Relaxed structures: MgZr4InC2

One point defect at a time was put into MgZr4InC2: Mg vacancy; Mg-on-Zr antisite (site 2 of 2); In vacancy. The perfect cell has 32 atoms. Its lattice was held, and the atoms relaxed.

A neutral Mg vacancy in MgZr4InC2 (P-6m2), 32-atom cell, relaxed in r2SCAN:
{"group": "P-6m2", "cell": {"a": 6.693, "c": 15.491}, "sites": [["C", "2h", "1/3", "2/3", 0.2563], ["C", "6n", 0.3321, 0.1661, 0.2559], ["In", "1f", "2/3", "1/3", 0.5], ["In", "3k", 0.1669, 0.3338, 0.5], ["Mg", "3j", 0.5056, 0.0112, 0], ["Zr", "2g", 0, 0, 0.3357], ["Zr", "2i", "2/3", "1/3", 0.1757], ["Zr", "6n", 0.1686, 0.3373, 0.1759], ["Zr", "6n", 0.5004, 0.0007, 0.3362]]}

A neutral Mg vacancy in MgZr4InC2 (P-6m2), 32-atom cell, relaxed in PBEsol:
{"group": "P-6m2", "cell": {"a": 6.628, "c": 15.369}, "sites": [["C", "2i", "2/3", "1/3", 0.2562], ["C", "6n", 0.1672, 0.3345, 0.2559], ["In", "1b", 0, 0, 0.5], ["In", "3k", 0.5003, 0.0005, 0.5], ["Mg", "3j", 0.3237, 0.1618, 0], ["Zr", "2g", 0, 0, 0.1759], ["Zr", "2h", "1/3", "2/3", 0.336], ["Zr", "6n", 0.3329, 0.1665, 0.3363], ["Zr", "6n", 0.5015, 0.003, 0.1757]]}

A neutral Mg-on-Zr antisite (site 2 of 2) in MgZr4InC2 (P-6m2), 32-atom cell, relaxed in r2SCAN:
{"group": "P3m1", "cell": {"a": 6.693, "c": 15.491}, "sites": [["C", "1c", "2/3", "1/3", 0.255], ["C", "1c", "2/3", "1/3", 0.7432], ["C", "3d", 0.1668, 0.3336, 0.7432], ["C", "3d", 0.1708, 0.3416, 0.2592], ["In", "1a", 0, 0, 0.4995], ["In", "3d", 0.5017, 0.0035, 0.5001], ["Mg", "1a", 0, 0, 0.1776], ["Mg", "1b", "1/3", "2/3", 0.9989], ["Mg", "3d", 0.3399, 0.1699, 0.9972], ["Zr", "1a", 0, 0, 0.8236], ["Zr", "1b", "1/3", "2/3", 0.3405], ["Zr", "1b", "1/3", "2/3", 0.6629], ["Zr", "3d", 0.0007, 0.5003, 0.824], ["Zr", "3d", 0.0056, 0.5028, 0.177], ["Zr", "3d", 0.3301, 0.165, 0.3354], ["Zr", "3d", 0.3333, 0.1666, 0.6635]]}

A neutral Mg-on-Zr antisite (site 2 of 2) in MgZr4InC2 (P-6m2), 32-atom cell, relaxed in PBEsol:
{"group": "P3m1", "cell": {"a": 6.628, "c": 15.369}, "sites": [["C", "1c", "2/3", "1/3", 0.255], ["C", "1c", "2/3", "1/3", 0.7435], ["C", "3d", 0.1668, 0.3336, 0.7433], ["C", "3d", 0.1709, 0.3417, 0.259], ["In", "1a", 0, 0, 0.4995], ["In", "3d", 0.5016, 0.0032, 0.5001], ["Mg", "1a", 0, 0, 0.1771], ["Mg", "1b", "1/3", "2/3", 0.9988], ["Mg", "3d", 0.3399, 0.1699, 0.9971], ["Zr", "1a", 0, 0, 0.8236], ["Zr", "1b", "1/3", "2/3", 0.3406], ["Zr", "1b", "1/3", "2/3", 0.6628], ["Zr", "3d", 0.0009, 0.5004, 0.8241], ["Zr", "3d", 0.005, 0.5025, 0.1768], ["Zr", "3d", 0.3308, 0.1654, 0.3356], ["Zr", "3d", 0.3334, 0.1667, 0.6635]]}

A neutral In vacancy in MgZr4InC2 (P-6m2), 32-atom cell, relaxed in r2SCAN:
{"group": "P-6m2", "cell": {"a": 6.693, "c": 15.491}, "sites": [["C", "2i", "2/3", "1/3", 0.2586], ["C", "6n", 0.1666, 0.3332, 0.2585], ["In", "3k", 0.0019, 0.501, 0.5], ["Mg", "1c", "1/3", "2/3", 0], ["Mg", "3j", 0.3338, 0.1669, 0], ["Zr", "2g", 0, 0, 0.1784], ["Zr", "2h", "1/3", "2/3", 0.3384], ["Zr", "6n", 0.0014, 0.5007, 0.1775], ["Zr", "6n", 0.3374, 0.1687, 0.3378]]}

A neutral In vacancy in MgZr4InC2 (P-6m2), 32-atom cell, relaxed in PBEsol:
{"group": "P-6m2", "cell": {"a": 6.628, "c": 15.369}, "sites": [["C", "2h", "1/3", "2/3", 0.2585], ["C", "6n", 0.3337, 0.1668, 0.2583], ["In", "3k", 0.1652, 0.3303, 0.5], ["Mg", "1a", 0, 0, 0], ["Mg", "3j", 0.0011, 0.5006, 0], ["Zr", "2g", 0, 0, 0.3383], ["Zr", "2i", "2/3", "1/3", 0.178], ["Zr", "6n", 0.003, 0.5015, 0.3381], ["Zr", "6n", 0.1662, 0.3325, 0.1777]]}
